Pb2SnGeP4 (I-4)

This crystal was built from Cd2SnGeP4 (I-4) by replacing Cd by Pb.

r2SCAN: meta-GGA DFT (our DFT code), gave the structure
HSE06: hybrid DFT (our DFT code), relaxed for itself
PBEsol: plane-wave DFT (our DFT code), relaxed for itself

Computing times, on virtual CPUs of a shared AMD EPYC server
Method | k-points | One run
r2SCAN (our DFT code) | 9×9×9 | 3.2 min on 1 CPU
PBEsol (our DFT code) | 9×9×9 | 2 min on 1 CPU
SCAN (VASP) | 9×9×9 | not given
mBEEF (VASP) | 9×9×9 | not given
SCAN0 (VASP) | 3×3×3 | not given
HSE06 (our DFT code) | 9×9×9 | 1.7 min on 16 CPUs
One run is the wall time to compute the 8-atom cell from scratch, at fixed geometry with those k-points, plus any analysis of its bands, orbitals and charges, which differs between methods. Semilocal runs correct the energies, forces and stresses of SCAN0 (VASP) for a coarse k-mesh, and a single run's time leaves them out.

The cell's proportions changed by 61% as it relaxed. A machine-learned potential finds that this structure, once disturbed, distorts and gains at least 65 meV per atom. Spin-orbit coupling is left out of the properties listed below, though the crystal holds Pb. The formation energy's elemental references include orthorhombic P.

{"space_group": "I-4 (No. 82)", "abc_angstrom": [6.859, 6.859, 8.762], "angles": [90, 90, 90], "sites": [["P", "8g", 0.1909, 0.2642, 0.3689], ["Ge", "2c", 0, 0.5, 0.25], ["Pb", "2a", 0, 0, 0], ["Pb", "2d", 0.5, 0, 0.25], ["Sn", "2b", 0, 0, 0.5]]}

Property | Method and value
Band gap (eV) | r2SCAN gives 0.17, HSE06 gives 0.35, PBEsol gives 0.10
Formation energy (eV/atom) | r2SCAN gives 0.088, HSE06 gives 0.134, PBEsol gives 0.135
Volume per atom (Å³) | r2SCAN gives 25.76, HSE06 gives 25.63, PBEsol gives 24.46
Harmonic-mean electron mass (m_e) | HSE06 gives 0.259
Harmonic-mean hole mass (m_e) | HSE06 gives 0.49
Highest TO phonon at Γ (cm⁻¹) | r2SCAN gives 356, HSE06 gives 367, PBEsol gives 351

SCAN0 typically makes a semiconductor's gap 0.7 eV too wide. The hybrid SCAN0 in the program VASP disagrees on the band gap, giving 0.90 eV.

At 0 K, r2SCAN finds no imaginary vibration at the zone centre, though PBEsol finds it unstable against strain. In r2SCAN it is unstable against its elements.